Relaxed structures: Ga2AlP3

One point defect at a time was put into Ga2AlP3: Al vacancy; Al-on-Ga antisite (site 1 of 2). The perfect cell has 48 atoms. Its lattice was held, and the atoms relaxed.

Ga2AlP3 (Cc), relaxed in r2SCAN:
{"group": "Cc", "cell": {"a": 6.689, "b": 11.585, "c": 6.689, "beta": 109.47}, "sites": [["Al", "4a", 0.0837, 0.0834, 0.5002], ["Ga", "4a", 0.0832, 0.4167, 0.4999], ["Ga", "4a", 0.0832, 0.2503, 0.9999], ["P", "4a", 0.2082, 0.4167, 0.8748], ["P", "4a", 0.2083, 0.2503, 0.3748], ["P", "4a", 0.2084, 0.0836, 0.8753]]}

A neutral Al vacancy in Ga2AlP3 (Cc), 48-atom cell, spin-polarized, relaxed in r2SCAN (doubtful: the k-mesh, or the interpolation on it, may be too coarse):
47
Lattice="-5.5742 5.7926 6.3066 -5.5742 -5.7926 6.3066 7.8039 -5.7926 6.3066" pbc="T T T"
P 0.564 -0.972 2.36
P 2.798 -4.828 5.518
P -0.557 -2.906 5.505
P -3.899 -0.963 5.518
P -0.556 0.974 5.503
P -3.967 -4.91 5.573
P -3.965 2.98 5.565
Ga -1.735 -4.841 6.281
Ga 5.039 -4.814 6.321
Ga -4.996 -2.933 6.296
Ga 1.675 -2.894 6.302
Al -1.66 -0.966 6.297
Ga -5 1.006 6.298
P 1.679 -6.761 8.675
P -1.665 -4.825 8.656
P 5.011 -4.816 8.683
P -5.01 -2.882 8.664
P 1.685 -2.894 8.668
P -1.663 -0.969 8.673
P -5.012 0.957 8.665
Ga -2.787 -6.759 9.424
Al -6.123 -4.822 9.43
Ga -6.122 2.892 9.432
Ga 3.912 -6.759 9.463
Al 0.563 -4.823 9.458
Ga -2.78 -2.904 9.454
Ga 3.898 -2.884 9.525
Ga -6.136 -0.964 9.462
Ga 0.582 -0.965 9.461
Al -2.778 0.97 9.456
P 0.568 -8.685 11.823
P -2.791 -6.757 11.808
P 0.566 -4.831 11.827
P -2.774 -2.894 11.821
P -6.137 -0.963 11.825
P 0.53 -0.964 11.818
Al -0.554 -6.76 12.617
Ga -3.9 -4.825 12.607
Ga -7.304 -2.88 12.587
Ga -0.533 -2.906 12.63
Al -3.9 -0.966 12.615
P -0.563 -6.762 14.985
P -3.891 -4.827 14.973
P -7.237 -2.897 14.961
P -0.559 -2.908 14.994
Al -1.677 -4.845 15.834
Ga -5.013 -2.903 15.761

A neutral Al vacancy in Ga2AlP3 (Cc), 48-atom cell, spin-polarized, relaxed in PBEsol (doubtful):
47
Lattice="-5.5621 5.7806 6.293 -5.5621 -5.7806 6.293 7.7879 -5.7806 6.2938" pbc="T T T"
P 0.559 -0.978 2.126
Ga -0.522 -2.843 3.095
Al -0.518 0.91 3.091
P 2.813 -4.821 5.517
P -0.559 -2.899 5.475
P -3.889 -0.959 5.514
P -0.561 0.975 5.477
P -3.987 -4.914 5.571
P -3.987 2.991 5.563
Ga 5.068 -4.864 6.294
Ga -1.742 -4.832 6.273
Ga -5.002 -2.918 6.293
Ga 1.666 -2.895 6.293
Al -1.648 -0.963 6.298
Ga -5.006 0.997 6.295
P -1.678 -4.823 8.641
P 1.672 -6.75 8.662
P 5.009 -4.815 8.668
P -5.006 -2.884 8.654
P 1.67 -2.881 8.659
P -1.643 -0.97 8.677
P -5.012 0.96 8.655
Ga -2.861 -6.743 9.386
Ga 3.903 -6.745 9.446
Al 0.552 -4.817 9.442
Ga -2.776 -2.896 9.437
Ga -6.13 -0.964 9.442
Al -2.775 0.967 9.44
Ga 3.878 -2.883 9.499
Ga 0.578 -0.963 9.521
P 0.554 -8.675 11.805
P -2.81 -6.741 11.774
P 0.552 -4.813 11.811
P -2.749 -2.884 11.802
P -6.134 -0.96 11.801
P 0.785 -0.964 11.883
Al -0.576 -6.746 12.584
Ga -3.898 -4.806 12.586
Ga -7.3 -2.868 12.568
Ga -0.495 -2.839 12.587
Al -3.888 -0.964 12.588
P -7.236 -2.879 14.935
P -0.571 -6.752 14.957
P -3.899 -4.822 14.951
P -0.549 -2.892 14.963
Ga -5.011 -2.893 15.734
Al -1.684 -4.833 15.793

A neutral Al-on-Ga antisite (site 1 of 2) in Ga2AlP3 (Cc), 48-atom cell, relaxed in r2SCAN:
48
Lattice="-5.5742 5.7926 6.3066 -5.5742 -5.7926 6.3066 7.8039 -5.7926 6.3066" pbc="T T T"
P 0.557 -0.969 2.365
P -3.902 -4.825 5.52
P 2.787 -4.824 5.522
P -0.558 -2.899 5.517
P -3.903 -0.965 5.517
P -0.556 0.967 5.52
P -3.903 2.893 5.515
Ga -1.672 -4.826 6.306
Ga 5.016 -4.827 6.307
Ga -5.016 -2.893 6.306
Ga 1.671 -2.893 6.305
Al -1.67 -0.967 6.307
Ga -5.02 0.964 6.305
Al -5.017 4.825 6.306
P 1.672 -6.761 8.674
P -1.673 -4.828 8.671
P 5.016 -4.828 8.67
P -5.016 -2.894 8.671
P 1.671 -2.893 8.669
P -1.673 -0.968 8.674
P -5.017 0.965 8.669
Ga -2.789 -6.756 9.462
Ga 3.901 -6.757 9.459
Al -6.129 -4.828 9.461
Al 0.559 -4.826 9.461
Ga -2.787 -2.9 9.459
Ga 3.9 -2.9 9.456
Ga -6.13 -0.963 9.457
Ga 0.556 -0.965 9.46
Al -2.785 0.968 9.464
Ga -6.133 2.892 9.459
P 0.559 -8.692 11.825
P -2.787 -6.758 11.825
P 0.555 -4.825 11.827
P -2.787 -2.899 11.824
P -6.131 -0.963 11.823
P 0.556 -0.964 11.824
Al -0.556 -6.76 12.615
Ga -3.899 -4.829 12.614
Al -7.246 -2.894 12.612
Ga -0.558 -2.892 12.612
Al -3.9 -0.965 12.615
P -0.557 -6.761 14.98
P -3.902 -4.828 14.978
P -7.246 -2.893 14.979
P -0.558 -2.893 14.977
Al -1.67 -4.826 15.768
Ga -5.016 -2.9 15.769

A neutral Al-on-Ga antisite (site 1 of 2) in Ga2AlP3 (Cc), 48-atom cell, relaxed in PBEsol:
48
Lattice="-5.5621 5.7806 6.293 -5.5621 -5.7806 6.293 7.7879 -5.7806 6.2938" pbc="T T T"
P 0.557 -0.97 2.362
P -3.892 -4.812 5.511
P 2.783 -4.812 5.513
P -0.556 -2.895 5.504
P -3.896 -0.962 5.504
P -0.551 0.965 5.51
P -3.896 2.884 5.501
Ga -1.668 -4.816 6.293
Ga 5.006 -4.817 6.294
Ga -5.005 -2.886 6.293
Ga 1.667 -2.886 6.292
Al -1.667 -0.966 6.294
Ga -5.009 0.962 6.292
Al -5.006 4.815 6.292
P 1.669 -2.885 8.649
P -5.008 0.963 8.649
P 1.67 -6.75 8.658
P -1.671 -4.818 8.652
P 5.004 -4.818 8.651
P -5.004 -2.886 8.652
P -1.668 -0.968 8.657
Ga -2.783 -6.742 9.442
Ga 3.894 -6.743 9.44
Al -6.116 -4.818 9.44
Al 0.558 -4.816 9.441
Ga -2.781 -2.894 9.44
Ga 3.892 -2.894 9.436
Ga -6.116 -0.961 9.436
Ga 0.556 -0.963 9.44
Al -2.779 0.966 9.444
Ga -6.12 2.886 9.438
P 0.56 -8.677 11.8
P -2.783 -6.744 11.799
P 0.556 -4.812 11.804
P -2.779 -2.895 11.798
P -6.119 -0.958 11.795
P 0.553 -0.961 11.798
Al -0.554 -6.746 12.588
Ga -3.889 -4.819 12.588
Al -7.23 -2.887 12.585
Ga -0.556 -2.885 12.586
Al -3.891 -0.964 12.588
P -3.895 -4.819 14.946
P -7.229 -2.884 14.949
P -0.555 -2.885 14.944
P -0.554 -6.749 14.95
Al -1.666 -4.816 15.735
Ga -5.004 -2.895 15.736
